Crystal record: RbMgAs3O6 (R3)

RbMgAs3O6 was built from CsCaN3O6 (R3) by replacing Ca by Mg, then replacing Cs by Rb, then replacing N by As.

How was it computed?
r2SCAN: meta-GGA DFT (our DFT code), gave the structure
HSE06: hybrid DFT (VASP), at the r2SCAN geometry
PBEsol: plane-wave DFT (our DFT code), relaxed for itself

Computing times, on virtual CPUs of a shared AMD EPYC server
Method | k-points | One run
r2SCAN (our DFT code) | 5×5×5 | 66 s on 1 CPU
PBEsol (our DFT code) | 5×5×5 | 36 s on 1 CPU
r2SCAN+D3(BJ)-ATM (our DFT code) | 5×5×5 | 28 s on 1 CPU
r2SCAN-L (VASP) | 5×5×5 | not given
HSE06 (VASP) | 3×3×3 | not given
DD-r2SCANH (our DFT code) | 3×3×3 | 98 s on 1 CPU
HSE06+BSE (VASP) | 5×5×5 | not given
One run is the wall time to compute the 11-atom cell from scratch, at fixed geometry with those k-points, plus any analysis of its bands, orbitals and charges, which differs between methods. One run of DD-r2SCANH (our DFT code) leaves out the run for its permittivity. The time of a method with +BSE in its name includes its semilocal bands and screening, but not the run whose gap it borrows.

The cell's proportions changed by 45% as it relaxed.

What does the calculation predict?
Property | r2SCAN | HSE06 | PBEsol
Band gap (eV) | 4.21 | 5.00 | 3.62
Formation energy (eV/atom) | −1.645 | n/a | −1.551
Volume per atom (Å³) | 18.53 | n/a | 18.52
Mean static permittivity | 6.6 | n/a | 7.1

In r2SCAN the gap is direct; the valence edge is mainly O p. The machine-learned potential MACE-MPA-0 disagrees on the volume per atom, giving 20.35 Å³. The hybrid DD-r2SCANH in our DFT code disagrees on the band gap, giving 6.66 eV. Excitons were added by the Bethe-Salpeter equation (HSE06+BSE, in VASP), on PBEsol bands moved rigidly to the gap of HSE06. In tests, such excitons' binding energies lay up to 35% above those of published calculations. The ions are held still. In a polar crystal their screening weakens the real binding, at times severalfold if it is well under 1 eV. The equation's k-mesh and limited bands can put its refractive index 5% off, or 10% near the absorption edge. HSE06's gap is often 1 to 3 eV too narrow in a wide-gap crystal, and about 1 eV in a thin film, which puts the excitons too low by as much, and an index up to 15% too high. In HSE06+BSE, the lowest direct exciton's binding energy is 0.89 eV, the lowest bright exciton's energy is 4.11 eV and the mean refractive index at 589 nm is 1.94. The binding energy counts from the smallest direct gap, and that exciton is bright.

What is known of its stability?
At 0 K, r2SCAN finds no imaginary vibration at the zone centre, though the machine-learned potential MACE-MPA-0 finds almost no stiffness against one strain.

Where are the atoms?
The crystal is trigonal (R3). Its primitive cell in fractional coordinates:
a, b, c = 6.068, 6.068, 6.068 Å; α, β, γ = 102.75°, 102.75°, 102.75°
As 0.5325 0.8935 0.4026
As 0.4026 0.5325 0.8935
As 0.8935 0.4026 0.5325
O 0.3668 0.0825 0.4268
O 0.4268 0.3668 0.0825
O 0.0825 0.4268 0.3668
O 0.5096 0.8293 0.0869
O 0.0869 0.5096 0.8293
O 0.8293 0.0869 0.5096
Mg 0.3975 0.3975 0.3975
Rb 0.9851 0.9851 0.9851